Relaxed structures: Ga5AlN6

In Ga5AlN6, one Ga atom in 20 (site 2 of 5) was replaced by Si or In. All runs used one cell of 48 atoms, in which the atoms and the lattice relaxed.

Si substituting for Ga (site 2 of 5) in Ga5AlN6 (Cm), 1 in 20, relaxed in PBE:
48
Lattice="-0.0016 -6.3999 5.2182 0.0007 -6.4 -5.2182 8.3122 4.8005 -0.0018" pbc="T T T"
Ga 0.919 -7.999 -2.605
Al 3.699 -6.402 -2.601
Ga 0.944 -4.803 -2.609
Ga 6.453 -4.78 -2.608
Al 3.699 -3.2 -2.601
Ga 6.455 -1.62 -2.61
N 1.897 -6.411 -1.987
N 4.571 -4.8 -2.001
N 1.9 -3.202 -1.974
N 4.576 -1.602 -2.002
N 7.386 -0.01 -1.98
N 7.388 -3.2 -1.947
Ga 1.852 -9.592 0.002
Ga 4.608 -8.021 -0.006
Ga 1.869 -6.413 0.002
Ga 7.4 -6.402 -0.007
Ga 4.601 -4.794 0.002
Ga 1.842 -3.206 -0.008
Ga 7.386 -3.198 0.016
Ga 4.608 -1.599 -0.002
Ga 1.851 0.01 -0.007
Ga 7.405 0.004 -0.008
Ga 4.598 1.617 -0.006
Si 7.389 3.2 -0.003
N 0.927 -11.199 0.638
N 6.54 -8.136 0.582
N 0.934 -4.806 0.637
N 0.769 -1.598 0.587
N 6.537 1.735 0.582
N 3.695 -9.6 0.704
N 0.915 -7.998 0.67
N 3.725 -6.413 0.699
N 6.458 -4.809 0.664
N 3.676 -3.185 0.697
N 6.461 -1.584 0.664
N 3.701 0.002 0.699
Ga 0.948 -8 2.637
Al 3.704 -6.402 2.615
Ga 0.943 -4.799 2.608
Ga 6.436 -4.806 2.635
Al 3.688 -3.194 2.613
Ga 6.439 -1.591 2.634
N 1.903 -6.4 3.244
N 4.555 -4.794 3.231
N 1.889 -3.19 3.233
N 4.561 -1.603 3.232
N 7.385 0.011 3.239
N 7.388 -3.2 3.416

In substituting for Ga (site 2 of 5) in Ga5AlN6 (Cm), 1 in 20, relaxed in PBE:
48
Lattice="-0.0014 -6.4357 5.2323 0.0011 -6.4358 -5.2324 8.3601 4.827 -0.002" pbc="T T T"
Ga 0.977 -8.047 -2.58
Al 3.716 -6.433 -2.603
Ga 0.947 -4.825 -2.608
Ga 6.47 -4.848 -2.585
Al 3.72 -3.218 -2.602
Ga 6.467 -1.586 -2.585
N 1.913 -6.424 -1.969
N 4.58 -4.827 -1.983
N 1.91 -3.216 -1.981
N 7.435 -3.217 -2
N 4.576 -1.608 -1.983
N 7.437 0.014 -1.97
Ga 1.879 -9.662 0.005
Ga 4.598 -8.019 0.008
Ga 1.865 -6.422 0.005
Ga 7.431 -6.412 0
Ga 4.629 -4.831 0.005
Ga 1.907 -3.232 0.008
Ga 7.434 -3.218 -0.01
Ga 4.622 -1.611 0.007
Ga 1.896 0.008 0.007
Ga 7.427 -0.023 0
Ga 4.613 1.591 0.007
In 7.432 3.221 0.008
N 0.931 -11.266 0.645
N 0.943 -8.046 0.613
N 0.925 -4.819 0.646
N 6.493 -4.817 0.611
N 6.489 -1.622 0.61
N 3.725 -9.654 0.705
N 6.416 -7.917 0.693
N 3.695 -6.42 0.711
N 3.742 -3.23 0.712
N 1.077 -1.614 0.696
N 3.72 -0.003 0.711
N 6.425 1.487 0.695
Ga 0.963 -8.045 2.586
Al 3.712 -6.434 2.631
Ga 0.945 -4.828 2.624
Ga 6.476 -4.838 2.579
Al 3.725 -3.222 2.632
Ga 6.473 -1.598 2.58
N 7.433 -3.217 3.106
N 4.596 -4.831 3.24
N 4.589 -1.606 3.239
N 1.904 -6.437 3.254
N 1.919 -3.232 3.264
N 7.435 -0.014 3.262
